Relaxed structures: Sb2SSeI2

One point defect at a time was put into Sb2SSeI2: S vacancy; Sb-on-I antisite (site 2 of 2); Li interstitial. The perfect cell has 24 atoms. Its lattice was held, and the atoms relaxed.

A neutral S vacancy in Sb2SSeI2 (Pmn21), 24-atom cell, relaxed in PBE+D3(BJ) (VASP):
23
Lattice="8.1644 0 0 0 -8.5479 0 -4.0822 0 -10.2546" pbc="T T T"
S 2.111 -3.414 -9.78
Sb -2.239 -1.491 -9.149
Sb 1.911 -1.064 -8.904
I -0.031 -6.385 -8.504
I 4.083 -6.307 -8.497
I -0.073 -2.406 -6.931
I 3.989 -2.349 -6.87
Sb 2.003 -5.316 -6.425
Sb -2.068 -5.343 -6.343
Se -2.054 -7.9 -5.658
Se 2.026 -7.877 -5.672
S -0.005 -5.082 -4.631
S 4.057 -5.1 -4.633
Sb 4.067 -7.458 -3.805
Sb 0.023 -7.429 -3.808
I 6.13 -2.186 -3.46
I 2.028 -2.093 -3.305
I 2.04 -6.209 -1.741
I 6.108 -6.207 -1.737
Sb 4.444 -3.212 -1.426
Sb 0.339 -3.088 -0.977
Se 4.011 -0.748 -0.542
Se -0.115 -0.532 -0.536

A neutral Sb-on-I antisite (site 2 of 2) in Sb2SSeI2 (Pmn21), 24-atom cell, relaxed in PBE+D3(BJ) (VASP):
24
Lattice="8.1644 0 0 0 -8.5479 0 -4.0822 0 -10.2546" pbc="T T T"
S -2.066 -3.55 -9.693
S 2.043 -3.508 -9.706
Sb 2.036 -1.114 -9
Sb -1.99 -1.334 -8.817
I 4.037 -6.478 -8.511
I -0.001 -6.448 -8.477
I 3.999 -2.313 -6.671
I -0.106 -2.186 -6.747
Sb -2.076 -5.289 -6.464
Sb 2.076 -5.298 -6.445
Se -2.068 -7.825 -5.69
Se 2.044 -7.835 -5.67
S 4.092 -5.055 -4.665
S -0.044 -4.995 -4.709
Sb 0.003 -7.356 -3.868
Sb 4.1 -7.44 -3.819
I 2.038 -2.11 -3.267
Sb 6.308 -1.744 -2.978
I 2.017 -6.271 -1.759
I 6.094 -6.205 -1.731
Sb -0.026 -3.404 -1.342
Sb 4.3 -3.215 -1.342
Se 7.794 -0.762 -0.883
Se 4.037 -0.721 -0.443

A neutral Li interstitial in Sb2SSeI2 (Pmn21), 24-atom cell, relaxed in PBE+D3(BJ) (VASP):
25
Lattice="8.1644 0 0 0 -8.5479 0 -4.0822 0 -10.2546" pbc="T T T"
S -2.085 -3.403 -9.904
S 1.922 -3.403 -9.904
Sb -2.151 -1.025 -9.062
Sb 1.988 -1.025 -9.062
Li -0.082 -4.07 -8.745
I 4.001 -6.425 -8.482
I -0.082 -6.639 -8.434
I 4.001 -2.322 -6.989
I -0.082 -2.209 -6.875
Sb -2.171 -5.297 -6.324
Sb 2.008 -5.297 -6.324
Se -2.148 -7.853 -5.63
Se 1.985 -7.853 -5.63
S -0.082 -5.06 -4.645
S 4.001 -5.064 -4.619
Sb 4.001 -7.472 -3.77
Sb -0.082 -7.426 -3.807
I 1.924 -2.075 -3.473
I 6.077 -2.075 -3.473
I 1.953 -6.177 -1.744
I 6.048 -6.177 -1.744
Sb 4.001 -3.145 -1.469
Sb -0.082 -3.249 -1.441
Se -0.082 -0.682 -0.653
Se 4.001 -0.617 -0.639
